Relaxed structures: Sr3Ca5

The amount of Y in Sr3Ca5 was varied, by putting it in place of one Sr atom (next to 10 Ca and 2 Sr) in cells of 32 and 16 atoms. In each cell the atoms and the lattice relaxed.

Sr3Ca5 (Cmmm), relaxed in PBEsol (our DFT code):
{"group": "Cmmm", "cell": {"a": 11.174, "b": 11.243, "c": 5.682}, "sites": [["Ca", "2b", 0, 0.5, 0], ["Ca", "4e", 0.25, 0.25, 0], ["Ca", "4h", 0.246, 0.5, 0.5], ["Sr", "2a", 0, 0, 0], ["Sr", "4j", 0, 0.2539, 0.5]]}

Sr3Ca5 (Cmmm), relaxed in r2SCAN+rVV10 (our DFT code):
{"group": "Cmmm", "cell": {"a": 11.412, "b": 11.46, "c": 5.784}, "sites": [["Ca", "2b", 0, 0.5, 0], ["Ca", "4e", 0.25, 0.25, 0], ["Ca", "4h", 0.2453, 0.5, 0.5], ["Sr", "2a", 0, 0, 0], ["Sr", "4j", 0, 0.2538, 0.5]]}

Sr3Ca5 (Cmmm), relaxed in HSE06 (our DFT code):
{"group": "Cmmm", "cell": {"a": 11.513, "b": 11.572, "c": 5.839}, "sites": [["Ca", "2b", 0, 0.5, 0], ["Ca", "4e", 0.25, 0.25, 0], ["Ca", "4h", 0.2456, 0.5, 0.5], ["Sr", "2a", 0, 0, 0], ["Sr", "4j", 0, 0.2542, 0.5]]}

Sr3Ca5 (Cmmm), relaxed in LDA (SIESTA):
{"group": "Cmmm", "cell": {"a": 10.71, "b": 10.919, "c": 5.571}, "sites": [["Ca", "2b", 0, 0.5, 0], ["Ca", "4e", 0.25, 0.25, 0], ["Ca", "4h", 0.2462, 0.5, 0.5], ["Sr", "2a", 0, 0, 0], ["Sr", "4j", 0, 0.2541, 0.5]]}

Y substituting for Sr (next to 10 Ca and 2 Sr) in Sr3Ca5 (Cmmm), 8.33% Y, relaxed in r2SCAN (our DFT code):
{"group": "Fmm2", "cell": {"a": 11.339, "b": 22.961, "c": 23.099}, "sites": [["Ca", "8b", 0.25, 0.25, 0.2503], ["Ca", "8c", 0, 0.1201, 0.4975], ["Ca", "8c", 0, 0.1219, 0.9992], ["Ca", "8c", 0, 0.1253, 0.2528], ["Ca", "8c", 0, 0.1264, 0.7505], ["Ca", "8d", 0.2432, 0, 0.4967], ["Ca", "16e", 0.2416, 0.1218, 0.3752], ["Ca", "16e", 0.2498, 0.1247, 0.1251], ["Sr", "4a", 0, 0, 0.1207], ["Sr", "4a", 0, 0, 0.6246], ["Sr", "4a", 0, 0, 0.8767], ["Sr", "8b", 0.25, 0.25, 0.4997], ["Sr", "8c", 0, 0.2476, 0.8728], ["Sr", "8c", 0, 0.2498, 0.1274], ["Sr", "8d", 0.2419, 0, 0.2526], ["Y", "4a", 0, 0, 0.3777]]}

Y substituting for Sr (next to 10 Ca and 2 Sr) in Sr3Ca5 (Cmmm), 8.33% Y, relaxed in PBEsol (our DFT code):
{"group": "Fmm2", "cell": {"a": 11.103, "b": 22.389, "c": 22.548}, "sites": [["Ca", "8b", 0.25, 0.25, 0.2505], ["Ca", "8c", 0, 0.1203, 0.4974], ["Ca", "8c", 0, 0.1223, 0.9992], ["Ca", "8c", 0, 0.125, 0.2528], ["Ca", "8c", 0, 0.1259, 0.7505], ["Ca", "8d", 0.2433, 0, 0.4969], ["Ca", "16e", 0.2417, 0.1219, 0.3752], ["Ca", "16e", 0.2497, 0.1246, 0.1251], ["Sr", "4a", 0, 0, 0.1207], ["Sr", "4a", 0, 0, 0.6247], ["Sr", "4a", 0, 0, 0.8767], ["Sr", "8b", 0.25, 0.25, 0.4996], ["Sr", "8c", 0, 0.2475, 0.8728], ["Sr", "8c", 0, 0.2499, 0.1273], ["Sr", "8d", 0.2418, 0, 0.2526], ["Y", "4a", 0, 0, 0.3778]]}

Y substituting for Sr (next to 10 Ca and 2 Sr) in Sr3Ca5 (Cmmm), 8.33% Y, relaxed in r2SCAN+rVV10 (our DFT code):
{"group": "Fmm2", "cell": {"a": 11.283, "b": 22.869, "c": 22.989}, "sites": [["Ca", "8b", 0.25, 0.25, 0.2496], ["Ca", "8c", 0, 0.1202, 0.0024], ["Ca", "8c", 0, 0.1219, 0.5008], ["Ca", "8c", 0, 0.1253, 0.2473], ["Ca", "8c", 0, 0.1264, 0.7495], ["Ca", "8d", 0.2434, 0, 0.0032], ["Ca", "16e", 0.2418, 0.1219, 0.1248], ["Ca", "16e", 0.2498, 0.1247, 0.375], ["Sr", "4a", 0, 0, 0.3792], ["Sr", "4a", 0, 0, 0.6233], ["Sr", "4a", 0, 0, 0.8754], ["Sr", "8b", 0.25, 0.25, 0.0003], ["Sr", "8c", 0, 0.2477, 0.6271], ["Sr", "8c", 0, 0.2498, 0.3727], ["Sr", "8d", 0.242, 0, 0.2475], ["Y", "4a", 0, 0, 0.1223]]}

Y substituting for Sr (next to 10 Ca and 2 Sr) in Sr3Ca5 (Cmmm), 8.33% Y, relaxed in HSE06 (our DFT code):
{"group": "Fmm2", "cell": {"a": 11.414, "b": 23.025, "c": 23.185}, "sites": [["Ca", "8b", 0.25, 0.25, 0.2497], ["Ca", "8c", 0, 0.1201, 0.0027], ["Ca", "8c", 0, 0.1221, 0.5007], ["Ca", "8c", 0, 0.1251, 0.2471], ["Ca", "8c", 0, 0.1264, 0.7495], ["Ca", "8d", 0.2435, 0, 0.0033], ["Ca", "16e", 0.2418, 0.1218, 0.1248], ["Ca", "16e", 0.2498, 0.1248, 0.375], ["Sr", "4a", 0, 0, 0.3792], ["Sr", "4a", 0, 0, 0.6232], ["Sr", "4a", 0, 0, 0.8757], ["Sr", "8b", 0.25, 0.25, 0.0002], ["Sr", "8c", 0, 0.2478, 0.6273], ["Sr", "8c", 0, 0.2498, 0.3725], ["Sr", "8d", 0.2421, 0, 0.2474], ["Y", "4a", 0, 0, 0.1223]]}

Y substituting for Sr (next to 10 Ca and 2 Sr) in Sr3Ca5 (Cmmm), 16.7% Y, relaxed in r2SCAN (our DFT code):
16
Lattice="5.6834 -5.7556 5.6543 5.6834 5.7556 5.6543 -5.6834 5.7556 5.6543" pbc="T T T"
Ca 2.907 -2.872 5.586
Sr 0 0.049 5.704
Ca -2.776 2.883 5.723
Ca 2.776 2.883 5.723
Ca 0 5.693 5.71
Sr 5.683 -2.816 8.481
Ca 2.834 0.066 8.481
Sr 5.683 2.818 8.481
Y 0 2.936 8.481
Ca -2.734 5.691 8.481
Ca 2.734 5.691 8.481
Sr 0 8.576 8.481
Ca 2.776 2.883 11.24
Sr 0 0.049 11.259
Ca 0 5.693 11.253
Ca 2.849 5.822 14.136

Y substituting for Sr (next to 10 Ca and 2 Sr) in Sr3Ca5 (Cmmm), 16.7% Y, relaxed in PBEsol (our DFT code):
16
Lattice="5.5486 -5.6265 5.5271 5.5486 5.6265 5.5271 -5.5486 5.6265 5.5271" pbc="T T T"
Ca 2.836 -2.809 5.462
Sr 0 0.047 5.577
Ca -2.713 2.818 5.593
Ca 2.713 2.818 5.593
Ca 0 5.569 5.581
Sr 5.549 -2.758 8.291
Ca 2.768 0.063 8.291
Sr 5.549 2.759 8.291
Y 0 2.872 8.291
Ca -2.674 5.564 8.291
Ca 2.674 5.564 8.291
Sr 0 8.383 8.291
Sr 0 0.047 11.004
Ca 2.713 2.818 10.989
Ca 0 5.569 11
Ca 2.781 5.689 13.818

Y substituting for Sr (next to 10 Ca and 2 Sr) in Sr3Ca5 (Cmmm), 16.7% Y, relaxed in r2SCAN+rVV10 (our DFT code):
16
Lattice="5.6627 -5.7333 5.6212 5.6627 5.7333 5.6212 -5.6627 5.7333 5.6212" pbc="T T T"
Ca 2.895 -2.862 5.556
Sr 0 0.048 5.671
Ca -2.768 2.872 5.687
Ca 2.768 2.872 5.687
Ca 0 5.673 5.674
Sr 5.663 -2.808 8.432
Ca 2.826 0.064 8.432
Sr 5.663 2.809 8.432
Y 0 2.924 8.432
Ca -2.726 5.672 8.432
Ca 2.726 5.672 8.432
Sr 0 8.543 8.432
Sr 0 0.048 11.193
Ca 2.768 2.872 11.177
Ca 0 5.673 11.189
Ca 2.837 5.797 14.053

Y substituting for Sr (next to 10 Ca and 2 Sr) in Sr3Ca5 (Cmmm), 16.7% Y, relaxed in HSE06 (our DFT code):
16
Lattice="5.6925 -5.7704 5.6877 5.6925 5.7704 5.6877 -5.6925 5.7704 5.6877" pbc="T T T"
Ca 2.911 -2.88 5.619
Sr 0 0.05 5.737
Ca 0 5.708 5.743
Ca -2.781 2.89 5.757
Ca 2.781 2.89 5.757
Sr 5.693 -2.82 8.532
Ca 2.83 0.068 8.532
Sr 5.693 2.823 8.532
Y 0 2.941 8.532
Ca -2.745 5.704 8.532
Ca 2.745 5.704 8.532
Sr 0 8.599 8.532
Sr 0 0.05 11.326
Ca 2.781 2.89 11.306
Ca 0 5.708 11.32
Ca 2.862 5.838 14.219
